Computed properties of CaPd4Ge2 (P42/mnm)

The starting structure is a calculated one from the Open Quantum Materials Database.

How was it computed?
We optimised the atoms and lattice with plane-wave r2SCAN in our DFT code, keeping the symmetry. We then ran the hybrid HSE06 (our DFT code) on the result. For comparison we relaxed it with PBEsol (our DFT code) and the machine-learned potential PET-OMat-S.

Computing times, on virtual CPUs of a shared AMD EPYC server
Method | k-points | One run
r2SCAN (our DFT code) | 4×4×8 | 1.8 min on 1 CPU
r2SCAN (VASP) | 4×4×8 | not given
PBEsol (our DFT code) | 4×4×8 | 65 s on 1 CPU
r2SCAN-L (VASP) | 4×4×8 | not given
HSE06 (our DFT code) | 4×4×8 | 87 s on 8 CPUs
PET-OMat-S | n/a | under 1 s on 1 CPU
One run is the wall time to compute the 14-atom cell from scratch, at fixed geometry with those k-points, plus any analysis of its bands, orbitals and charges, which differs between methods.

HSE06 tends to make a metal's bands too wide and its moments too large, so a GGA is often nearer to measurement. The density of states is a broadened average over interpolated bands, and can be 20% or more from the value at the Fermi level itself.

Where are the atoms?
The crystal is tetragonal (P42/mnm). Its primitive cell in fractional coordinates:
a, b, c = 7.916, 7.916, 3.838 Å; α, β, γ = 90°, 90°, 90°
Ca 0 0 0
Ca 0.5 0.5 0.5
Ge 0.2747 0.2747 0
Ge 0.7253 0.7253 0
Ge 0.2253 0.7747 0.5
Ge 0.7747 0.2253 0.5
Pd 0.1724 0.5768 0
Pd 0.8276 0.4232 0
Pd 0.9232 0.6724 0.5
Pd 0.0768 0.3276 0.5
Pd 0.6724 0.9232 0.5
Pd 0.3276 0.0768 0.5
Pd 0.4232 0.8276 0
Pd 0.5768 0.1724 0

What does the calculation predict?
Property | r2SCAN | HSE06 | PBEsol | PET-OMat-S
Formation energy (eV/atom) | −0.682 | n/a | −0.696 | −0.671
Volume per atom (Å³) | 17.18 | n/a | 16.80 | 17.65
Bulk modulus (GPa) | n/a | n/a | 137 | 114
Density of states within 0.4 eV of E_F (states/eV per atom) | 0.43 | 0.37 | 0.45 | n/a
Shear modulus (GPa) | n/a | n/a | 42 | 36
Debye temperature from elasticity (K) | n/a | n/a | 289 | 268
Highest phonon at Γ (cm⁻¹) | n/a | n/a | 235 | 219

It has no band gap in r2SCAN. It has none in HSE06 either.

What is known of its stability?
At 0 K, PBEsol finds no imaginary vibration at the zone centre.